Na3LiS6 (Cm)

This crystal was built from Na2Se3 (Cmc21; itself made from Cs2Te3 by substitution) by replacing Se by S, then replacing 25% of the Na by Li in an ordered pattern.

Method
PBEsol: plane-wave DFT (GPAW), gave the structure
rSCAN: meta-GGA DFT (VASP), at the PBEsol geometry
PBE: plane-wave DFT (VASP), at the PBEsol geometry

Computing times, on virtual CPUs of a shared server
Method | k-points | One run
PBEsol (GPAW) | 4×4×4 | 99 s on 2 CPUs
PBE (VASP) | 4×4×4 | not given
rSCAN (VASP) | 4×4×4 | not given
One run is the wall time to compute the 10-atom cell from scratch, at fixed geometry with those k-points, plus any analysis of its bands, orbitals and charges, which differs between methods.

A machine-learned potential finds that this structure, once disturbed, distorts and gains at least 20 meV per atom. The formation energy's elemental references include the S8 molecule.

Structure
data_Na3LiS6
_symmetry_space_group_name_H-M 'Cm'
_symmetry_Int_Tables_number 8
_cell_length_a 8.435
_cell_length_b 6.789
_cell_length_c 7.011
_cell_angle_alpha 90
_cell_angle_beta 92.86
_cell_angle_gamma 90
loop_
_atom_site_label
_atom_site_fract_x
_atom_site_fract_y
_atom_site_fract_z
Li1 0.9035 0 0.0539
Na1 0.0992 0 0.6263
Na2 0.4289 0 0.8395
Na3 0.5822 0 0.3305
S1 0.1947 0 0.2016
S2 0.7869 0 0.6955
S3 0.1709 0.2432 0.015
S4 0.3315 0.2558 0.5223

Li has 6 S at 2.62 to 2.82 Å.

Properties
Band gap (eV): PBEsol gives 1.11, rSCAN gives 1.47, PBE gives 1.21
Formation energy (eV/atom): PBEsol gives −0.701
Volume per atom (Å³): PBEsol gives 20.05

In PBEsol the gap is indirect; the valence edge is mainly S p; the conduction edge is mainly S p and S s. The machine-learned potential MACE-MPA-0 has no result, as it relaxes the crystal to another structure.